Relaxed structures: Li2Mn3NbO8

One point defect at a time was put into Li2Mn3NbO8: Li vacancy; O vacancy (next to 1 Li and 3 Mn). The perfect cell has 28 atoms. Its lattice was held, and the atoms relaxed.

A neutral Li vacancy in Li2Mn3NbO8 (C2/m), 28-atom cell, spin-polarized, relaxed in PBE (VASP):
27
Lattice="-6.1437 0 0 0 3.4557 -5.0827 0 -6.6066 -4.871" pbc="T T T"
O 0 -1.493 -8.634
Nb -3.072 -4.678 -7.477
Nb 0 -0.083 -7.47
Li -3.072 -1.393 -6.942
O -3.072 -3.206 -6.33
O -4.436 -5.575 -6.186
O -1.708 -5.575 -6.186
O -4.743 -0.612 -6.163
O -1.401 -0.612 -6.163
O 0 1.631 -6.128
O -3.072 1.783 -6.08
O 0 -3.283 -5.757
Mn -4.615 0.951 -5.029
Mn -1.529 0.951 -5.029
Mn -4.614 -4.1 -4.913
Mn -1.53 -4.1 -4.913
Mn 0 -1.625 -4.83
O -3.072 -4.913 -4.004
O 0 0.085 -3.991
O -3.072 0.235 -3.934
O -4.424 2.472 -3.942
O -1.72 2.472 -3.942
O -4.757 -2.614 -3.645
O -1.387 -2.614 -3.645
Li -3.072 -1.623 -3.104
Li 0 0.095 -1.86
Mn -3.072 0.023 -0.118

A neutral O vacancy (next to 1 Li and 3 Mn) in Li2Mn3NbO8 (C2/m), 28-atom cell, spin-polarized, relaxed in PBE (VASP):
27
Lattice="-6.1437 0 0 0 3.4557 -5.0827 0 -6.6066 -4.871" pbc="T T T"
Mn -3.072 -3.147 -9.863
Li 0 -3.209 -8.701
Li -3.072 -1.546 -6.834
O -4.776 -0.609 -6.299
O -1.368 -0.609 -6.299
O -4.488 -5.577 -6.089
O -1.656 -5.577 -6.089
O -3.072 -3.379 -5.952
O -3.072 1.711 -5.952
Mn -4.593 0.918 -5.008
Mn -1.551 0.918 -5.008
Mn -4.547 -4.086 -4.858
Mn -1.597 -4.086 -4.858
Mn 0 -1.565 -4.937
O 0 0.228 -4.058
O 0 -4.746 -3.92
O -4.745 -2.563 -3.757
O -1.399 -2.563 -3.757
O -4.455 2.455 -3.762
O -1.688 2.455 -3.762
O -3.072 -5.043 -3.748
O -3.072 0.06 -3.546
Li -3.072 -1.775 -2.954
Nb -3.072 1.62 -2.516
Nb 0 -3.208 -2.395
Li 0 0.237 -2.032
O 0 -1.622 -1.43
